Relaxed structures: SnSSe

In a sheet of SnSSe, every Sn atom was replaced by Ge, Mo or Hf. Each began in the structure of SnSSe, and the atoms and the in-plane lattice relaxed within its symmetry.

A sheet of SnSSe, relaxed in PBEsol (VASP):
3
Lattice="3.7243 0 0 -1.8622 3.2254 0 0 0 16.0691" pbc="T T F"
S 0 0 6.505
Sn 1.862 1.075 7.959
Se 0 2.15 9.568

A sheet of SnSSe, relaxed in PBE (CP2K):
3
Lattice="3.8052 0 0 -1.9026 3.2954 0 0 0 16.0691" pbc="T T F"
S 0 0 6.488
Sn 1.903 1.098 7.961
Se 0 2.197 9.582

A sheet of GeSSe, relaxed in PBEsol (VASP):
3
Lattice="3.4856 0 0 -1.7428 3.0186 0 0 0 15.8994" pbc="T T F"
S 0 0 6.503
Ge 1.743 1.006 7.875
Se 0 2.012 9.396

A sheet of GeSSe, relaxed in PBE (CP2K):
3
Lattice="3.5444 0 0 -1.7722 3.0695 0 0 0 15.8994" pbc="T T F"
S 0 0 6.49
Ge 1.772 1.023 7.876
Se 0 2.046 9.408

A sheet of MoSSe, unstable to distortion according to a learned potential, relaxed in PBEsol (VASP):
3
Lattice="3.1627 0 0 -1.5813 2.739 0 0 0 16.0388" pbc="T T F"
S 0 0 6.365
Mo 1.581 0.913 7.915
Se 0 1.826 9.701

A sheet of MoSSe, unstable to distortion according to a learned potential, relaxed in PBE (CP2K):
3
Lattice="3.2274 0 0 -1.6137 2.795 0 0 0 16.0388" pbc="T T F"
S 0 0 6.367
Mo 1.614 0.932 7.912
Se 0 1.863 9.701

A sheet of HfSSe, relaxed in PBEsol (VASP):
3
Lattice="3.649 0 0 -1.8245 3.1601 0 0 0 16.1085" pbc="T T F"
S 0 0 6.561
Hf 1.825 1.053 7.95
Se 0 2.107 9.571

A sheet of HfSSe, relaxed in r2SCAN (GPAW):
3
Lattice="3.7106 0 0 -1.8553 3.2135 0 0 0 16.1085" pbc="T T F"
S 0 0 6.573
Hf 1.855 1.071 7.954
Se 0 2.142 9.555

A sheet of GeSSe, held on the lattice of SnSSe, relaxed in PBEsol (VASP):
3
Lattice="3.7244 0 0 -1.8622 3.2254 0 0 0 16.0691" pbc="T T F"
S 0 0 6.654
Ge 1.862 1.075 7.965
Se 0 2.15 9.412

A sheet of GeSSe, held on the lattice of SnSSe, relaxed in PBE (CP2K):
3
Lattice="3.8053 0 0 -1.9027 3.2955 0 0 0 16.0691" pbc="T T F"
S 0 0 6.644
Ge 1.903 1.098 7.965
Se 0 2.197 9.422
